Relaxed structures: MoCoNiSi6

Films of MoCoNiSi6 with (100) faces were cut to different thicknesses. Each has the bulk's composition, and bare surfaces. The in-plane lattice was held at the bulk's, and all atoms relaxed.

The (100) surface of MoCoNiSi6 (I4mm), 3.6 Å film, relaxed in PBE (VASP):
18
Lattice="3.6416 0 0 0 18.9499 0 0 0 14.8208" pbc="T T F"
Ni 1.821 15.795 5.829
Si 0 17.259 6.027
Si 0 14.346 6.209
Si 0 1.649 6.536
Mo 1.821 3.39 6.669
Si 0 10.623 6.844
Si 0 5.262 6.897
Si 0 7.741 7.044
Co 1.821 9.209 7.072
Co 0 18.684 7.749
Si 1.821 17.216 7.777
Si 1.821 14.737 7.924
Si 1.821 1.148 7.977
Mo 0 12.865 8.152
Si 1.821 11.124 8.285
Si 1.821 4.871 8.612
Si 1.821 7.784 8.794
Ni 0 6.32 8.992

The (100) surface of MoCoNiSi6 (I4mm), 5.5 Å film, relaxed in PBE (VASP) (doubtful: the cell's symmetry or starting geometry may have kept it from a lower structure):
27
Lattice="3.6416 0 0 0 18.9499 0 0 0 16.6416" pbc="T T F"
Co 1.821 9.305 6.438
Si 0 5.025 6.532
Si 0 7.902 6.456
Si 0 10.782 6.537
Si 0 14.417 6.521
Ni 1.821 15.925 6.494
Si 0 17.37 6.491
Si 0 1.348 6.585
Mo 1.821 3.185 6.749
Si 1.821 1.249 8.321
Si 1.821 5.093 8.321
Ni 0 6.549 8.321
Si 1.821 8.027 8.321
Si 1.821 10.715 8.321
Mo 0 12.595 8.321
Si 1.821 14.443 8.321
Si 1.821 17.345 8.321
Co 0 18.765 8.321
Mo 1.821 3.185 9.892
Si 0 1.348 10.057
Si 0 5.025 10.11
Si 0 10.782 10.104
Si 0 14.417 10.121
Ni 1.821 15.925 10.147
Si 0 7.902 10.185
Co 1.821 9.305 10.204
Si 0 17.37 10.151

The (100) surface of MoCoNiSi6 (I4mm), 7.3 Å film, relaxed in PBE (VASP):
36
Lattice="3.6416 0 0 0 18.9499 0 0 0 18.4623" pbc="T T F"
Ni 1.821 15.507 6.347
Si 0 16.968 6.295
Si 0 1.637 6.377
Si 0 5.373 6.512
Mo 1.821 3.407 6.618
Si 0 7.949 6.625
Si 0 13.961 6.578
Co 1.821 9.449 6.671
Si 0 10.933 6.812
Co 0 18.715 7.822
Si 1.821 17.313 7.95
Si 1.821 1.22 7.962
Si 1.821 5.22 8.312
Si 1.821 14.348 8.326
Si 1.821 8.108 8.525
Ni 0 6.643 8.562
Si 1.821 10.701 8.607
Mo 0 12.571 8.789
Mo 1.821 3.096 9.673
Si 0 1.226 9.855
Ni 1.821 16.118 9.9
Si 0 17.583 9.938
Si 0 4.873 10.137
Si 0 14.695 10.15
Si 0 7.838 10.513
Si 0 10.695 10.501
Co 1.821 9.24 10.64
Si 1.821 1.458 11.651
Mo 0 12.882 11.845
Si 1.821 17.424 11.838
Co 0 18.924 11.791
Si 1.821 4.486 11.884
Si 1.821 14.848 11.951
Ni 0 6.032 12.115
Si 1.821 11.112 12.086
Si 1.821 7.493 12.167
